Relaxed structures: Bi2InSbTe6

In a sheet of Bi2InSbTe6, every Te atom was replaced by S or Se. Each began in the structure of Bi2InSbTe6, and the atoms and the in-plane lattice relaxed within its symmetry.

A sheet of Bi2InSbTe6, relaxed in PBE+D4 (CP2K):
10
Lattice="-7.4503 0 0 0 -4.3124 0 0 0 20.3935" pbc="T T F"
Te -2.543 0 6.454
Te -6.115 -2.156 6.564
Bi -1.235 -2.156 8.146
In -4.956 0 8.165
Te -3.793 -2.156 10.127
Te -7.391 0 10.175
Sb -2.504 0 12.133
Bi -6.205 -2.156 12.214
Te -1.355 -2.156 13.876
Te -4.879 0 13.957

A sheet of Bi2InSbS6, relaxed in r2SCAN (VASP):
10
Lattice="-6.9421 0 0 0 -3.927 0 0 0 19.5062" pbc="T T F"
S -2.432 0 6.541
S -5.743 -1.963 6.62
Bi -1.168 -1.963 7.864
In -4.662 0 7.937
S -3.644 -1.963 9.623
S -6.757 0 9.705
Bi -5.712 -1.963 11.465
Sb -2.34 0 11.642
S -1.288 -1.963 12.968
S -4.437 0 12.99

A sheet of Bi2InSbS6, relaxed in PBEsol (VASP):
10
Lattice="-6.8345 0 0 0 -3.9037 0 0 0 19.5062" pbc="T T F"
S -2.386 0 6.545
S -5.621 -1.952 6.64
Bi -1.144 -1.952 7.896
In -4.574 0 7.953
S -3.545 -1.952 9.653
S -6.689 0 9.717
Bi -5.658 -1.952 11.507
Sb -2.313 0 11.537
S -1.275 -1.952 12.918
S -4.384 0 12.988

A sheet of Bi2InSbS6, relaxed in PBE+D4 (CP2K):
10
Lattice="-6.8718 0 0 0 -3.9306 0 0 0 19.5062" pbc="T T F"
S -2.391 0 6.515
S -5.653 -1.965 6.61
Bi -1.154 -1.965 7.908
In -4.594 0 7.925
S -3.561 -1.965 9.648
S -6.732 0 9.716
Bi -5.695 -1.965 11.521
Sb -2.323 0 11.538
S -1.272 -1.965 12.955
S -4.421 0 13.02

A sheet of Bi2InSbSe6, relaxed in r2SCAN (VASP):
10
Lattice="-7.1319 0 0 0 -4.0752 0 0 0 19.8429" pbc="T T F"
Se -2.485 0 6.496
Se -5.859 -2.038 6.6
Bi -1.187 -2.038 7.932
In -4.773 0 8.045
Se -3.68 -2.038 9.814
Se -7.004 0 9.876
Bi -5.904 -2.038 11.733
Sb -2.417 0 11.859
Se -1.299 -2.038 13.316
Se -4.617 0 13.358

A sheet of Bi2InSbSe6, relaxed in PBEsol (VASP):
10
Lattice="-7.0326 0 0 0 -4.0443 0 0 0 19.8429" pbc="T T F"
Se -2.443 0 6.502
Se -5.759 -2.022 6.612
Bi -1.168 -2.022 7.971
In -4.694 0 8.05
Se -3.605 -2.022 9.834
Se -6.936 0 9.888
Bi -5.842 -2.022 11.773
Sb -2.377 0 11.762
Se -1.297 -2.022 13.282
Se -4.556 0 13.355

A sheet of Bi2InSbSe6, relaxed in PBE+D4 (CP2K):
10
Lattice="-7.0661 0 0 0 -4.0661 0 0 0 19.8429" pbc="T T F"
Se -2.436 0 6.464
Se -5.798 -2.033 6.572
Bi -1.176 -2.033 7.982
In -4.709 0 8.018
Se -3.623 -2.033 9.83
Se -6.977 0 9.89
Bi -5.874 -2.033 11.786
Sb -2.385 0 11.771
Se -1.29 -2.033 13.324
Se -4.597 0 13.393
